Tetragonal Pb2Rh2O5 from first principles

Pb2Rh2O5 was derived from Sr2Ir2O5 (P4/mmm; itself made from Sr2Co2O5 by substitution) by replacing Sr by Pb, then replacing Ir by Rh.

The geometry is from PBEsol (Quantum ESPRESSO, 45 Ry cutoff) under symmetry constraints. Single-point runs followed with SCAN (VASP). Values from the machine-learned potential MACE-MPA-0 follow a separate relaxation.

Computing times, on virtual CPUs of a shared server
Method | k-points | One run
PBEsol (Quantum ESPRESSO) | 5×5×7 | 83 s on 8 CPUs
SCAN (VASP) | 5×5×7 | not given
MACE-MPA-0 | n/a | under 1 s on 1 CPU
One run is the wall time to compute the 9-atom cell from scratch, at fixed geometry with those k-points, plus any analysis of its bands, orbitals and charges, which differs between methods.

A machine-learned potential finds that this structure, once disturbed, distorts and gains at least 86 meV per atom. The density of states is a broadened average over interpolated bands, and can be 20% or more from the value at the Fermi level itself. PBEsol often misses the gap of magnetic compounds like this one. The spins were started parallel, and another order may lie lower.

The crystal is tetragonal, P4/mmm (No. 123), with a = 5.539 Å, c = 3.949 Å. Its sites are O 4k (0.252, 0.252, 1/2), 1a (0, 0, 0); Pb 2f (0, 1/2, 0); Rh 1b (0, 0, 1/2), 1d (1/2, 1/2, 1/2).

Formation energy (eV/atom): PBEsol gives −0.716, MACE-MPA-0 gives −0.820
Spin moment per atom (μB): PBEsol gives 0.18, SCAN gives 0.23
Volume per atom (Å³): PBEsol gives 13.46, MACE-MPA-0 gives 14.15
Density of states at E_F (states/eV per atom): PBEsol gives 0.75, SCAN gives 0.47

It has no band gap in PBEsol, and the states at the Fermi level are mainly Rh d and O p.

At 0 K, MACE-MPA-0 finds it unstable, with imaginary vibration at the zone centre (down to 189i cm⁻¹).